Crystal record: Na2PbI4 (Imma)

This crystal was built from Na2PbI4 (Cmmm) by rearranging the Na and Pb atoms into a pattern of space group Imma.

The geometry is from HSE06 (VASP, 450 eV cutoff) under symmetry constraints. Values from r2SCAN (VASP) and the machine-learned potential PET-OMat-S follow a separate relaxation.

Computing times, on virtual CPUs of a shared Intel Xeon server
Method | k-points | One run
HSE06 (VASP) | 2×2×2 | not given
r2SCAN (VASP) | 4×4×4 | not given
MS2 (GPAW) | 4×4×4 | 12 min on 6 CPUs
SCAN+rVV10 (VASP) | 4×4×4 | not given
B1WC (VASP) | 2×2×2 | not given
PET-OMat-S | n/a | under 1 s on 1 CPU
One run is the wall time to compute the 14-atom cell from scratch, at fixed geometry with those k-points, plus any analysis of its bands, orbitals and charges, which differs between methods. Semilocal runs correct the energies, forces and stresses of HSE06 (VASP) for a coarse k-mesh, and a single run's time leaves them out.

Spin-orbit coupling is left out of the properties listed below, though the crystal holds I and Pb. The formation energy's elemental references include the I2 molecule. The HSE06 k-mesh is coarse, which can put its gap about 0.05 eV off.

Property | HSE06 | r2SCAN | PET-OMat-S
Band gap (eV) | 2.04 | 1.80 | n/a
Formation energy (eV/atom) | −1.133 | −1.262 | −1.075
Volume per atom (Å³) | 38.94 | 38.56 | 39.79
Bulk modulus (GPa) | n/a | n/a | 14
Harmonic-mean electron mass (m_e) | n/a | 0.209 | n/a

In HSE06 the gap is direct in this ordered cell; the valence edge is mainly I p and Pb s; the conduction edge is mainly Pb p. Local-orbital WC in the program GPAW disagrees on the band gap, giving 1.22 eV. LDA in the program GPAW disagrees on the band gap, giving 1.26 eV.

At 0 K, PET-OMat-S finds it unstable, with imaginary vibration at the zone centre (down to 32i cm⁻¹). In HSE06 another ordering, of space group Cmmm, lies 54 meV/atom lower.

data_Na2PbI4
_symmetry_space_group_name_H-M 'Imma'
_symmetry_Int_Tables_number 74
_cell_length_a 9.228
_cell_length_b 12.716
_cell_length_c 9.292
_cell_angle_alpha 90
_cell_angle_beta 90
_cell_angle_gamma 90
loop_
_atom_site_label
_atom_site_fract_x
_atom_site_fract_y
_atom_site_fract_z
Na1 0 0 0.5
Pb1 0 0 0
I1 0 0.25 0.4758
I2 0 0.25 0.0008
I3 0.25 0.0066 0.75
Na2 0.25 0.25 0.25